Computed properties of YAlGaN3 (P3m1)

This crystal was modelled from YScInN3 (P3m1; itself made from ScN by substitution) by replacing In by Ga, then replacing Sc by Al.

Method
LDA: plane-wave DFT (VASP), gave the structure
PET-OMAD-S: machine-learned potential, relaxed for itself

Computing times, on virtual CPUs of a shared server
Method | k-points | One run
LDA (VASP) | 10×10×4 | 55 s on 1 CPU
PET-OMAD-S | n/a | under 1 s on 1 CPU
One run is the wall time to compute the 6-atom cell from scratch, at fixed geometry with those k-points, plus any analysis of its bands, orbitals and charges, which differs between methods.

A machine-learned potential finds that this structure, once disturbed, distorts and gains at least 13 meV per atom.

Structure
The crystal is trigonal (P3m1). Its primitive cell in extended XYZ format, in Å:
6
Lattice="3.1088 0 0 -1.5544 2.6923 0 0 0 7.4769" pbc="T T T"
N 0 1.795 1.431
N 0 0 3.799
N 1.554 0.897 6.018
Al 0 1.795 4.901
Y 0 0 7.459
Ga 1.554 0.897 2.561

Y has 6 N at 2.30 to 2.31 Å; Al has 6 N at 2.11 Å; Ga has 6 N at 2.12 to 2.18 Å.

Stability
At 0 K, PET-OMAD-S finds no imaginary vibration in a supercell of 24 atoms.

Properties
Property | Method and value
Band gap (eV) | LDA gives 0.87
Formation energy (eV/atom) | LDA gives −1.176, PET-OMAD-S gives −0.974
Volume per atom (Å³) | LDA gives 10.43, PET-OMAD-S gives 10.63
Bulk modulus (GPa) | PET-OMAD-S gives 200
Harmonic-mean electron mass (m_e) | LDA gives 0.378
Harmonic-mean hole mass (m_e) | LDA gives 0.58

In LDA the gap is indirect; the valence edge is mainly N p; the conduction edge is mainly Y d.